Monoclinic HfSnSe2Te2 from first principles

The starting structure is that of HfSe2 (P-3m1), with half of the Hf replaced by Sn and half of the Se replaced by Te in one ordered arrangement.

Method
PBE+D3(BJ): plane-wave DFT (GPAW), gave the structure

Computing times, on virtual CPUs of a shared server
Method | k-points | One run
PBE+D3(BJ) (GPAW) | 5×9×5 | 2.4 min on 6 CPUs
One run is the wall time to compute the 6-atom cell from scratch, at fixed geometry with those k-points, plus any analysis of its bands, orbitals and charges, which differs between methods.

The density of states is a broadened average over interpolated bands, and can be 20% or more from the value at the Fermi level itself.

Structure
The crystal is monoclinic (Pm). Its primitive cell in fractional coordinates:
a, b, c = 6.454, 3.803, 6.942 Å; α, β, γ = 90°, 90.55°, 90°
Se 0.2538 0.5 0.8316
Se 0.249 0 0.3347
Sn 0.9883 0.5 0.4894
Te 0.7298 0 0.6988
Te 0.733 0.5 0.1423
Hf 0.0462 0 0.0032

Properties
Formation energy (eV/atom): PBE+D3(BJ) gives −0.620
Volume per atom (Å³): PBE+D3(BJ) gives 28.40
Density of states at E_F (states/eV per atom): PBE+D3(BJ) gives 0.26

It has no band gap in PBE+D3(BJ).